Relaxed structures: Ge2SbInS5

In Ge2SbInS5, every Sb atom was replaced by Sc or Bi. Each began in the structure of Ge2SbInS5, and the atoms and the lattice relaxed within its symmetry.

Ge2SbInS5 (P3m1), relaxed in r2SCAN+rVV10+SOC (our DFT code):
{"group": "P3m1", "cell": {"a": 3.796, "c": 31.899}, "sites": [["Ge", "1a", 0, 0, 0.1677], ["Ge", "1a", 0, 0, 0.6733], ["Ge", "1b", "1/3", "2/3", 0.9462], ["Ge", "1c", "2/3", "1/3", 0.5639], ["In", "1b", "1/3", "2/3", 0.4473], ["In", "1c", "2/3", "1/3", 0.0502], ["S", "1a", 0, 0, 0.4882], ["S", "1a", 0, 0, 0.9975], ["S", "1b", "1/3", "2/3", 0.0905], ["S", "1b", "1/3", "2/3", 0.2903], ["S", "1b", "1/3", "2/3", 0.6024], ["S", "1b", "1/3", "2/3", 0.7947], ["S", "1c", "2/3", "1/3", 0.2055], ["S", "1c", "2/3", "1/3", 0.3959], ["S", "1c", "2/3", "1/3", 0.7108], ["S", "1c", "2/3", "1/3", 0.9007], ["Sb", "1a", 0, 0, 0.3351], ["Sb", "1a", 0, 0, 0.8399]]}

Ge2SbInS5 (P3m1), relaxed in LDA (CP2K):
{"group": "P3m1", "cell": {"a": 3.78, "c": 29.736}, "sites": [["Ge", "1a", 0, 0, 0.1679], ["Ge", "1a", 0, 0, 0.6698], ["Ge", "1b", "1/3", "2/3", 0.9459], ["Ge", "1c", "2/3", "1/3", 0.5626], ["In", "1b", "1/3", "2/3", 0.4502], ["In", "1c", "2/3", "1/3", 0.0543], ["S", "1a", 0, 0, 0.0005], ["S", "1a", 0, 0, 0.4958], ["S", "1b", "1/3", "2/3", 0.0993], ["S", "1b", "1/3", "2/3", 0.2835], ["S", "1b", "1/3", "2/3", 0.6037], ["S", "1b", "1/3", "2/3", 0.7853], ["S", "1c", "2/3", "1/3", 0.208], ["S", "1c", "2/3", "1/3", 0.3974], ["S", "1c", "2/3", "1/3", 0.71], ["S", "1c", "2/3", "1/3", 0.8993], ["Sb", "1a", 0, 0, 0.3322], ["Sb", "1a", 0, 0, 0.8343]]}

Ge2ScInS5 (P3m1), relaxed in rVV10 (our DFT code):
{"group": "P3m1", "cell": {"a": 3.794, "c": 32.482}, "sites": [["Ge", "1a", 0, 0, 0.1703], ["Ge", "1a", 0, 0, 0.6756], ["Ge", "1b", "1/3", "2/3", 0.9438], ["Ge", "1c", "2/3", "1/3", 0.5621], ["In", "1b", "1/3", "2/3", 0.4448], ["In", "1c", "2/3", "1/3", 0.0495], ["S", "1a", 0, 0, 0.4863], ["S", "1a", 0, 0, 0.9936], ["S", "1b", "1/3", "2/3", 0.0899], ["S", "1b", "1/3", "2/3", 0.2994], ["S", "1b", "1/3", "2/3", 0.6011], ["S", "1b", "1/3", "2/3", 0.8036], ["S", "1c", "2/3", "1/3", 0.2086], ["S", "1c", "2/3", "1/3", 0.389], ["S", "1c", "2/3", "1/3", 0.7133], ["S", "1c", "2/3", "1/3", 0.8931], ["Sc", "1a", 0, 0, 0.3357], ["Sc", "1a", 0, 0, 0.8403]]}

Ge2ScInS5 (P3m1), relaxed in LDA (CP2K):
{"group": "P3m1", "cell": {"a": 3.676, "c": 30.654}, "sites": [["Ge", "1a", 0, 0, 0.1676], ["Ge", "1a", 0, 0, 0.6703], ["Ge", "1b", "1/3", "2/3", 0.9442], ["Ge", "1c", "2/3", "1/3", 0.5618], ["In", "1b", "1/3", "2/3", 0.4486], ["In", "1c", "2/3", "1/3", 0.052], ["S", "1a", 0, 0, 0.4932], ["S", "1a", 0, 0, 0.994], ["S", "1b", "1/3", "2/3", 0.0955], ["S", "1b", "1/3", "2/3", 0.2973], ["S", "1b", "1/3", "2/3", 0.6032], ["S", "1b", "1/3", "2/3", 0.7982], ["S", "1c", "2/3", "1/3", 0.2073], ["S", "1c", "2/3", "1/3", 0.391], ["S", "1c", "2/3", "1/3", 0.7098], ["S", "1c", "2/3", "1/3", 0.8915], ["Sc", "1a", 0, 0, 0.3366], ["Sc", "1a", 0, 0, 0.8379]]}

Ge2BiInS5 (P3m1), relaxed in r2SCAN+rVV10 (our DFT code):
{"group": "P3m1", "cell": {"a": 3.83, "c": 31.98}, "sites": [["Bi", "1a", 0, 0, 0.3346], ["Bi", "1a", 0, 0, 0.8396], ["Ge", "1a", 0, 0, 0.1665], ["Ge", "1a", 0, 0, 0.6716], ["Ge", "1b", "1/3", "2/3", 0.9486], ["Ge", "1c", "2/3", "1/3", 0.5636], ["In", "1b", "1/3", "2/3", 0.4495], ["In", "1c", "2/3", "1/3", 0.0515], ["S", "1a", 0, 0, 0.4896], ["S", "1a", 0, 0, 0.9992], ["S", "1b", "1/3", "2/3", 0.0912], ["S", "1b", "1/3", "2/3", 0.2875], ["S", "1b", "1/3", "2/3", 0.6012], ["S", "1b", "1/3", "2/3", 0.7925], ["S", "1c", "2/3", "1/3", 0.2035], ["S", "1c", "2/3", "1/3", 0.3983], ["S", "1c", "2/3", "1/3", 0.7082], ["S", "1c", "2/3", "1/3", 0.9035]]}

Ge2BiInS5 (P3m1), relaxed in rVV10 (our DFT code):
{"group": "P3m1", "cell": {"a": 3.917, "c": 31.801}, "sites": [["Bi", "1a", 0, 0, 0.3326], ["Bi", "1a", 0, 0, 0.8366], ["Ge", "1a", 0, 0, 0.1679], ["Ge", "1a", 0, 0, 0.6723], ["Ge", "1b", "1/3", "2/3", 0.9479], ["Ge", "1c", "2/3", "1/3", 0.5627], ["In", "1b", "1/3", "2/3", 0.4494], ["In", "1c", "2/3", "1/3", 0.0536], ["S", "1a", 0, 0, 0.001], ["S", "1a", 0, 0, 0.4911], ["S", "1b", "1/3", "2/3", 0.0948], ["S", "1b", "1/3", "2/3", 0.2851], ["S", "1b", "1/3", "2/3", 0.6009], ["S", "1b", "1/3", "2/3", 0.789], ["S", "1c", "2/3", "1/3", 0.2056], ["S", "1c", "2/3", "1/3", 0.3978], ["S", "1c", "2/3", "1/3", 0.7098], ["S", "1c", "2/3", "1/3", 0.902]]}

Ge2BiInS5 (P3m1), relaxed in r2SCAN+rVV10+SOC (our DFT code):
{"group": "P3m1", "cell": {"a": 3.832, "c": 31.71}, "sites": [["Bi", "1a", 0, 0, 0.3341], ["Bi", "1a", 0, 0, 0.838], ["Ge", "1a", 0, 0, 0.1664], ["Ge", "1a", 0, 0, 0.6711], ["Ge", "1b", "1/3", "2/3", 0.9481], ["Ge", "1c", "2/3", "1/3", 0.5633], ["In", "1b", "1/3", "2/3", 0.4501], ["In", "1c", "2/3", "1/3", 0.0518], ["S", "1a", 0, 0, 0.4914], ["S", "1a", 0, 0, 0.9999], ["S", "1b", "1/3", "2/3", 0.0924], ["S", "1b", "1/3", "2/3", 0.2864], ["S", "1b", "1/3", "2/3", 0.6014], ["S", "1b", "1/3", "2/3", 0.7901], ["S", "1c", "2/3", "1/3", 0.2038], ["S", "1c", "2/3", "1/3", 0.3998], ["S", "1c", "2/3", "1/3", 0.7083], ["S", "1c", "2/3", "1/3", 0.9035]]}

Ge2BiInS5 (P3m1), relaxed in LDA (CP2K):
{"group": "P3m1", "cell": {"a": 3.808, "c": 29.868}, "sites": [["Bi", "1a", 0, 0, 0.3316], ["Bi", "1a", 0, 0, 0.8335], ["Ge", "1a", 0, 0, 0.1669], ["Ge", "1a", 0, 0, 0.6685], ["Ge", "1b", "1/3", "2/3", 0.9478], ["Ge", "1c", "2/3", "1/3", 0.5628], ["In", "1b", "1/3", "2/3", 0.4524], ["In", "1c", "2/3", "1/3", 0.0551], ["S", "1a", 0, 0, 0.0018], ["S", "1a", 0, 0, 0.4975], ["S", "1b", "1/3", "2/3", 0.0994], ["S", "1b", "1/3", "2/3", 0.2806], ["S", "1b", "1/3", "2/3", 0.6031], ["S", "1b", "1/3", "2/3", 0.7823], ["S", "1c", "2/3", "1/3", 0.2064], ["S", "1c", "2/3", "1/3", 0.4004], ["S", "1c", "2/3", "1/3", 0.708], ["S", "1c", "2/3", "1/3", 0.9019]]}
